Relaxed structures: ZrICl

The Cl and I atoms of ZrICl were arranged in different patterns on the sites that they share. All patterns used one cell of 12 atoms with 8 of these sites, and the atoms and the lattice relaxed.

ZrICl (C2/m), relaxed in HSE06+D3 (VASP):
{"group": "C2/m", "cell": {"a": 15.16, "b": 3.548, "c": 6.384, "beta": 106.87}, "sites": [["Cl", "4i", 0.1567, 0, 0.8587], ["I", "4i", 0.0977, 0.5, 0.3132], ["Zr", "4i", 0.2473, 0, 0.298]]}

ZrICl (C2/m), relaxed in rVV10 (our DFT code):
{"group": "C2/m", "cell": {"a": 14.837, "b": 3.606, "c": 6.449, "beta": 107.5}, "sites": [["Cl", "4i", 0.1521, 0, 0.8552], ["I", "4i", 0.0904, 0.5, 0.3085], ["Zr", "4i", 0.2467, 0, 0.296]]}

ZrICl (P-1), relaxed in rVV10 (our DFT code):
{"group": "P-1", "cell": {"a": 7.071, "b": 7.448, "c": 7.693, "alpha": 86.92, "beta": 69.32, "gamma": 62.71}, "sites": [["Cl", "2i", 0.2117, 0.6215, 0.7626], ["Cl", "2i", 0.2525, 0.8965, 0.3112], ["I", "2i", 0.2196, 0.1105, 0.7573], ["I", "2i", 0.3088, 0.3755, 0.1798], ["Zr", "2i", 0.0276, 0.698, 0.504], ["Zr", "2i", 0.4743, 0.3075, 0.4936]]}

ZrICl (P-1), relaxed in r2SCAN+D3(BJ) (our DFT code):
{"group": "P-1", "cell": {"a": 7.011, "b": 7.382, "c": 7.709, "alpha": 87.05, "beta": 69.71, "gamma": 62.64}, "sites": [["Cl", "2i", 0.2142, 0.6215, 0.7584], ["Cl", "2i", 0.2505, 0.8958, 0.3153], ["I", "2i", 0.2231, 0.1105, 0.7504], ["I", "2i", 0.3053, 0.376, 0.1862], ["Zr", "2i", 0.0289, 0.697, 0.504], ["Zr", "2i", 0.4744, 0.3089, 0.494]]}

ZrICl (P1), Cm order, relaxed in HSE06+D3 (VASP):
12
Lattice="0.0013 7.0902 0.0007 1.0087 -3.5456 -6.3658 -7.5308 -1.7743 -0.6969" pbc="T T T"
I -1.051 -3.547 -5.935
I -1.05 -0.002 -5.934
Zr -3.118 -1.774 -4.774
Zr -3.118 1.771 -4.773
I -5.398 -3.546 -4.422
I -5.397 -0.001 -4.421
Cl -1.572 -1.774 -2.713
Cl -1.571 1.771 -2.712
Zr -3.444 -0.001 -2.292
Zr -3.443 3.544 -2.291
Cl -4.982 1.772 -1.053
Cl -4.982 5.317 -1.052

ZrICl (started in P1), Cm order, relaxed in rVV10 (our DFT code):
{"group": "Cm", "cell": {"a": 14.847, "b": 3.604, "c": 6.506, "beta": 94.03}, "sites": [["Cl", "2a", 0.1267, 0.5, 0.3946], ["Cl", "2a", 0.3412, 0.5, 0.0927], ["I", "2a", 0.1244, 0, 0.9025], ["I", "2a", 0.4048, 0, 0.6101], ["Zr", "2a", 0.2491, 0, 0.3032], ["Zr", "2a", 0.2537, 0.5, 0.6968]]}

ZrICl (started in P1), Cm order, relaxed in r2SCAN+D3(BJ) (our DFT code):
{"group": "Cm", "cell": {"a": 14.925, "b": 3.57, "c": 6.45, "beta": 94.23}, "sites": [["Cl", "2a", 0.1287, 0.5, 0.3941], ["Cl", "2a", 0.3388, 0.5, 0.0935], ["I", "2a", 0.1277, 0, 0.901], ["I", "2a", 0.4021, 0, 0.6112], ["Zr", "2a", 0.2491, 0, 0.3046], ["Zr", "2a", 0.2536, 0.5, 0.6955]]}

ZrICl (P1), P1 order, relaxed in rVV10 (our DFT code):
12
Lattice="-0.043 7.1364 -0.009 1.2678 -3.5705 -6.4783 -7.3382 -1.7403 -0.3814" pbc="T T T"
Cl -1.109 0.038 -5.887
I -0.643 -3.549 -5.841
Zr -2.781 -1.747 -4.71
Zr -2.814 1.789 -4.686
I -5.082 -3.549 -4.351
I -5.144 -0.007 -4.378
Cl -1.255 -1.757 -2.543
Cl -1.248 1.825 -2.518
Zr -3.201 0.026 -2.173
Zr -3.219 3.585 -2.152
I -5.325 5.368 -1.022
Cl -4.817 1.794 -0.941

ZrICl (P1), P1 order, relaxed in r2SCAN+D3(BJ) (our DFT code):
12
Lattice="-0.0398 7.0717 -0.0084 1.2602 -3.5381 -6.4154 -7.3713 -1.728 -0.3908" pbc="T T T"
I -0.694 -3.518 -5.783
Cl -1.161 0.035 -5.83
Zr -2.804 -1.734 -4.664
Zr -2.834 1.772 -4.641
I -5.075 -3.519 -4.322
I -5.132 -0.005 -4.345
Cl -1.302 -1.743 -2.523
Cl -1.292 1.805 -2.5
Zr -3.221 0.027 -2.165
Zr -3.24 3.548 -2.147
I -5.303 5.319 -1.018
Cl -4.807 1.776 -0.941
